Relaxed structures: HfSiO4

In HfSiO4, a fraction x of the Si atoms was replaced by Ge. Every composition used one cell of 12 atoms with 2 of these sites, and the atoms and the lattice relaxed.

HfSiO4 (I41/amd), relaxed in OFR2 (VASP):
{"group": "I4_1/amd", "origin": 2, "cell": {"a": 6.558, "c": 5.963}, "sites": [["Hf", "4b", 0, 0.25, 0.375], ["O", "16h", 0, 0.0646, 0.6924], ["Si", "4a", 0, 0.25, 0.875]]}

HfSiO4 (I41/amd), relaxed in revTPSS (VASP):
{"group": "I4_1/amd", "origin": 2, "cell": {"a": 6.593, "c": 5.981}, "sites": [["Hf", "4b", 0, 0.25, 0.375], ["O", "16h", 0, 0.0649, 0.6932], ["Si", "4a", 0, 0.25, 0.875]]}

Hf2SiGeO8 (I-4m2), relaxed in LDA (VASP):
{"group": "I-4m2", "cell": {"a": 6.572, "c": 6.086}, "sites": [["Ge", "2b", 0, 0, 0.5], ["Hf", "2a", 0, 0, 0], ["Hf", "2c", 0, 0.5, 0.25], ["O", "8i", 0, 0.1901, 0.2989], ["O", "8i", 0, 0.3163, 0.9309], ["Si", "2d", 0, 0.5, 0.75]]}

Hf2SiGeO8 (I-4m2), relaxed in OFR2 (VASP):
{"group": "I-4m2", "cell": {"a": 6.606, "c": 6.101}, "sites": [["Ge", "2b", 0, 0, 0.5], ["Hf", "2a", 0, 0, 0], ["Hf", "2c", 0, 0.5, 0.25], ["O", "8i", 0, 0.1894, 0.3017], ["O", "8i", 0, 0.316, 0.9308], ["Si", "2d", 0, 0.5, 0.75]]}

Hf2SiGeO8 (I-4m2), relaxed in revTPSS (VASP):
{"group": "I-4m2", "cell": {"a": 6.638, "c": 6.122}, "sites": [["Ge", "2b", 0, 0, 0.5], ["Hf", "2a", 0, 0, 0], ["Hf", "2c", 0, 0.5, 0.25], ["O", "8i", 0, 0.1893, 0.3021], ["O", "8i", 0, 0.3164, 0.93], ["Si", "2d", 0, 0.5, 0.75]]}

HfGeO4 (I41/amd), relaxed in LDA (VASP):
{"group": "I4_1/amd", "origin": 2, "cell": {"a": 6.616, "c": 6.25}, "sites": [["Ge", "4a", 0, 0.25, 0.875], ["Hf", "4b", 0, 0.25, 0.375], ["O", "16h", 0, 0.062, 0.6757]]}

HfGeO4 (I41/amd), relaxed in OFR2 (VASP):
{"group": "I4_1/amd", "origin": 2, "cell": {"a": 6.643, "c": 6.247}, "sites": [["Ge", "4a", 0, 0.25, 0.875], ["Hf", "4b", 0, 0.25, 0.375], ["O", "16h", 0, 0.0623, 0.6784]]}

HfGeO4 (I41/amd), relaxed in revTPSS (VASP):
{"group": "I4_1/amd", "origin": 2, "cell": {"a": 6.671, "c": 6.268}, "sites": [["Ge", "4a", 0, 0.25, 0.875], ["Hf", "4b", 0, 0.25, 0.375], ["O", "16h", 0, 0.0624, 0.6787]]}
